Relaxed structures: CoNi5

In CoNi5, one Ni atom in 30 (site 5 of 5) was replaced by Al, Fe or Pd. All runs used one cell of 36 atoms, in which the atoms and the lattice relaxed.

CoNi5 (Amm2), spin-polarized, relaxed in r2SCAN:
{"group": "Amm2", "cell": {"a": 4.03, "b": 2.448, "c": 12.823}, "sites": [["Co", "2a", 0, 0, 0.0007], ["Ni", "2a", 0, 0, 0.334], ["Ni", "2a", 0, 0, 0.6662], ["Ni", "2b", 0.5, 0, 0.1095], ["Ni", "2b", 0.5, 0, 0.4422], ["Ni", "2b", 0.5, 0, 0.7756]]}

Al substituting for Ni (site 5 of 5) in CoNi5 (Amm2), 1 in 30, spin-polarized, relaxed in r2SCAN:
{"group": "Imm2", "cell": {"a": 7.377, "b": 8.053, "c": 12.852}, "sites": [["Al", "2a", 0, 0, 0.7764], ["Co", "4d", 0, 0.2498, 0.0002], ["Co", "8e", 0.1665, 0.25, 0.5004], ["Ni", "2a", 0, 0, 0.1101], ["Ni", "2a", 0, 0, 0.4423], ["Ni", "2b", 0, 0.5, 0.1095], ["Ni", "2b", 0, 0.5, 0.443], ["Ni", "2b", 0, 0.5, 0.7753], ["Ni", "4c", 0.165, 0.5, 0.9414], ["Ni", "4c", 0.1654, 0, 0.2757], ["Ni", "4c", 0.1666, 0.5, 0.611], ["Ni", "4c", 0.167, 0.5, 0.2758], ["Ni", "4c", 0.1672, 0, 0.9443], ["Ni", "4c", 0.1682, 0, 0.6085], ["Ni", "4d", 0, 0.2504, 0.334], ["Ni", "4d", 0, 0.2508, 0.6649], ["Ni", "8e", 0.1665, 0.2499, 0.1659], ["Ni", "8e", 0.1689, 0.2508, 0.834]]}

Al substituting for Ni (site 5 of 5) in CoNi5 (Amm2), 1 in 30, spin-polarized, relaxed in PBEsol:
{"group": "Imm2", "cell": {"a": 7.348, "b": 8.018, "c": 12.792}, "sites": [["Al", "2a", 0, 0, 0.7763], ["Co", "4d", 0, 0.2498, 0.9998], ["Co", "8e", 0.1666, 0.25, 0.5], ["Ni", "2a", 0, 0, 0.1101], ["Ni", "2a", 0, 0, 0.4428], ["Ni", "2b", 0, 0.5, 0.1097], ["Ni", "2b", 0, 0.5, 0.4433], ["Ni", "2b", 0, 0.5, 0.7759], ["Ni", "4c", 0.1656, 0.5, 0.9424], ["Ni", "4c", 0.1659, 0, 0.2759], ["Ni", "4c", 0.1662, 0.5, 0.276], ["Ni", "4c", 0.1666, 0.5, 0.6106], ["Ni", "4c", 0.1673, 0, 0.9445], ["Ni", "4c", 0.1681, 0, 0.6085], ["Ni", "4d", 0, 0.2501, 0.3339], ["Ni", "4d", 0, 0.2512, 0.6645], ["Ni", "8e", 0.1667, 0.2502, 0.1655], ["Ni", "8e", 0.1685, 0.2513, 0.8342]]}

Fe substituting for Ni (site 5 of 5) in CoNi5 (Amm2), 1 in 30, spin-polarized, relaxed in r2SCAN:
{"group": "Imm2", "cell": {"a": 7.355, "b": 8.052, "c": 12.856}, "sites": [["Co", "4d", 0, 0.2505, 0.0004], ["Co", "8e", 0.1666, 0.2499, 0.5005], ["Fe", "2b", 0, 0.5, 0.7764], ["Ni", "2a", 0, 0, 0.1094], ["Ni", "2a", 0, 0, 0.4426], ["Ni", "2a", 0, 0, 0.7752], ["Ni", "2b", 0, 0.5, 0.1095], ["Ni", "2b", 0, 0.5, 0.4423], ["Ni", "4c", 0.1651, 0, 0.9416], ["Ni", "4c", 0.1655, 0.5, 0.2759], ["Ni", "4c", 0.1663, 0, 0.6105], ["Ni", "4c", 0.1668, 0.5, 0.9432], ["Ni", "4c", 0.1672, 0.5, 0.6092], ["Ni", "4c", 0.1681, 0, 0.2757], ["Ni", "4d", 0, 0.2495, 0.334], ["Ni", "4d", 0, 0.2505, 0.6656], ["Ni", "8e", 0.1665, 0.2503, 0.166], ["Ni", "8e", 0.1682, 0.2499, 0.8339]]}

Fe substituting for Ni (site 5 of 5) in CoNi5 (Amm2), 1 in 30, spin-polarized, relaxed in PBEsol:
{"group": "Imm2", "cell": {"a": 7.344, "b": 8.004, "c": 12.782}, "sites": [["Co", "4d", 0, 0.2503, 0.9997], ["Co", "8e", 0.1666, 0.25, 0.5], ["Fe", "2b", 0, 0.5, 0.7765], ["Ni", "2a", 0, 0, 0.1098], ["Ni", "2a", 0, 0, 0.4431], ["Ni", "2a", 0, 0, 0.776], ["Ni", "2b", 0, 0.5, 0.1099], ["Ni", "2b", 0, 0.5, 0.4431], ["Ni", "4c", 0.1659, 0, 0.9425], ["Ni", "4c", 0.1661, 0.5, 0.2762], ["Ni", "4c", 0.1662, 0, 0.6105], ["Ni", "4c", 0.1669, 0.5, 0.9433], ["Ni", "4c", 0.167, 0.5, 0.6097], ["Ni", "4c", 0.1677, 0, 0.276], ["Ni", "4d", 0, 0.2498, 0.3338], ["Ni", "4d", 0, 0.2506, 0.6652], ["Ni", "8e", 0.1666, 0.25, 0.1654], ["Ni", "8e", 0.1674, 0.2503, 0.8338]]}

Pd substituting for Ni (site 5 of 5) in CoNi5 (Amm2), 1 in 30, spin-polarized, relaxed in r2SCAN:
{"group": "Imm2", "cell": {"a": 7.375, "b": 8.098, "c": 12.88}, "sites": [["Co", "4d", 0, 0.2499, 0.001], ["Co", "8e", 0.1667, 0.2498, 0.5007], ["Ni", "2a", 0, 0, 0.1104], ["Ni", "2a", 0, 0, 0.4411], ["Ni", "2b", 0, 0.5, 0.1085], ["Ni", "2b", 0, 0.5, 0.4433], ["Ni", "2b", 0, 0.5, 0.7758], ["Ni", "4c", 0.1603, 0.5, 0.2757], ["Ni", "4c", 0.1663, 0.5, 0.9422], ["Ni", "4c", 0.1664, 0, 0.2753], ["Ni", "4c", 0.1675, 0.5, 0.6099], ["Ni", "4c", 0.1694, 0, 0.6055], ["Ni", "4c", 0.1696, 0, 0.9451], ["Ni", "4d", 0, 0.2498, 0.3343], ["Ni", "4d", 0, 0.2554, 0.664], ["Ni", "8e", 0.1668, 0.2503, 0.1664], ["Ni", "8e", 0.1693, 0.2544, 0.8351], ["Pd", "2a", 0, 0, 0.7751]]}

Pd substituting for Ni (site 5 of 5) in CoNi5 (Amm2), 1 in 30, spin-polarized, relaxed in PBEsol:
{"group": "Imm2", "cell": {"a": 7.371, "b": 8.037, "c": 12.821}, "sites": [["Co", "4d", 0, 0.25, 0.0001], ["Co", "8e", 0.1666, 0.2502, 0.4999], ["Ni", "2a", 0, 0, 0.1093], ["Ni", "2a", 0, 0, 0.444], ["Ni", "2a", 0, 0, 0.7761], ["Ni", "2b", 0, 0.5, 0.1105], ["Ni", "2b", 0, 0.5, 0.4422], ["Ni", "4c", 0.1614, 0, 0.2764], ["Ni", "4c", 0.1659, 0.5, 0.2758], ["Ni", "4c", 0.1662, 0, 0.9431], ["Ni", "4c", 0.1676, 0, 0.6103], ["Ni", "4c", 0.1691, 0.5, 0.6065], ["Ni", "4c", 0.1696, 0.5, 0.9458], ["Ni", "4d", 0, 0.2454, 0.6631], ["Ni", "4d", 0, 0.2503, 0.3341], ["Ni", "8e", 0.1667, 0.2497, 0.1655], ["Ni", "8e", 0.1695, 0.2456, 0.8348], ["Pd", "2b", 0, 0.5, 0.776]]}
